Orthorhombic Ba3CoNbO7 from first principles

The starting structure is that of Sr3CoTaO7 (C2), with Sr replaced by Ba, and Ta replaced by Nb.

Method
VASP relaxed the atoms and the lattice in PBE+U, with PBE PAW potentials (O, Co, Nb_pv, Ba_sv_GW), a 520 eV cutoff, Gaussian smearing of 0.05 eV, U = 3.32 eV on Co d and 4×4×4 k-points along the computed cell's own vectors. r2SCAN was run once at that geometry, with no U, from the same starting spins. The spins are collinear and spin–orbit coupling is left out, so no moment has an orbital part. An atom's moment is the part within a sphere round it, so the atoms' moments needn't add up to the cell's. In a test, such moments on V to Ni lay typically 0.2 to 0.4 μB from measured ordered moments. In a test, a search of spin orders like the one below ended with antiparallel spins for three in four known antiferromagnets, and with parallel ones for seven in eight ferromagnets.

Computing times, on virtual CPUs of a shared Intel Xeon server
Method | k-points | Work | Runs | Total CPU time
PBE+U (VASP) | 4×4×4 | 1 cell of 24 atoms, relaxed | 24 | 31 h
r2SCAN (VASP) | 4×4×4 | 1 cell of 24 atoms, fixed geometry | 1 | 1.8 h
A total includes any relaxation, mostly from another method's geometry, and further runs for band edges, spin states, other properties or references, whose cells and meshes can differ.

The PBE+U formation energy is against the pure elements, each relaxed by the same method but with no U on Co. It includes the fitted corrections of Wang et al. (2021) that the Materials Project uses: −0.687 eV for each O and −1.638 eV for each Co. In a test on known compounds, such values lay typically 0.05 eV per atom from measured enthalpies, and over 0.18 in one case of ten. It doesn't show whether the crystal is stable against other compounds.

Structure
The crystal is orthorhombic (Aea2). Its 24-atom cell in fractional coordinates:
a, b, c = 5.73, 5.73, 11.72 Å; α, β, γ = 90°, 75.85°, 90°
O 0.1959 0 0.6081
O 0.6959 0.5 0.6081
O 0.3103 0.5 0.3795
O 0.8103 0 0.3795
O 0.4869 0.5 0.0262
O 0.9869 0 0.0262
O 0.8699 0.7734 0.807
O 0.3231 0.2266 0.807
O 0.3699 0.7266 0.807
O 0.8231 0.2734 0.807
O 0.6488 0.7497 0.2028
O 0.1484 0.2503 0.2028
O 0.1488 0.7503 0.2028
O 0.6484 0.2497 0.2028
Co 0.1082 0 0.7836
Co 0.6082 0.5 0.7836
Nb 0.4025 0.5 0.195
Nb 0.9025 0 0.195
Ba 0.0143 0.5 0.9715
Ba 0.5143 0 0.9715
Ba 0.309 0 0.3819
Ba 0.809 0.5 0.3819
Ba 0.1822 0.5 0.6357
Ba 0.6822 0 0.6357

Spin moments in μB, in the same order of atoms:
PBE+U: 0.15 −0.15 0.00 0.00 −0.01 0.01 0.14 0.14 −0.14 −0.14 0.00 0.00 0.00 0.00 2.91 −2.91 0.00 0.00 0.00 0.00 0.01 −0.01 0.00 0.00
r2SCAN: 0.17 −0.17 0.00 0.00 −0.01 0.01 0.17 0.17 −0.17 −0.17 0.00 0.00 0.00 0.00 2.85 −2.85 0.00 0.00 0.00 0.00 0.01 −0.01 0.00 0.00

Results
Property | Method and value
Net spin moment of the 24-atom cell | PBE+U gives 0.00 μB, r2SCAN gives 0.01 μB
Formation energy | PBE+U gives −2.831 eV/atom
Volume | PBE+U gives 15.55 Å³ per atom

In PBE+U the state given has antiparallel spins that cancel, and a gap at the computed k-points. Its spins started with sizes of 4 μB on Co. The crystal was first relaxed from a start with parallel spins, and one other pattern of signs was then tried at that geometry. That lay 151 meV per atom of Co below the first state, so it was relaxed in its turn and is the one given. The first had parallel spins, with a net moment of 7.94 μB for this cell. An order that wasn't tried may lie lower. The same was done from low starting moments on Co, which ended 65 meV per atom higher, with no moment on Co. The relaxation kept the symmetry of the atoms and their starting spins. Any distortions of under 0.02 Å were then averaged out. The crystal started in the space group C2 and ended in Aea2. That change may belong to this one state at 0 K, and need not be seen in a sample.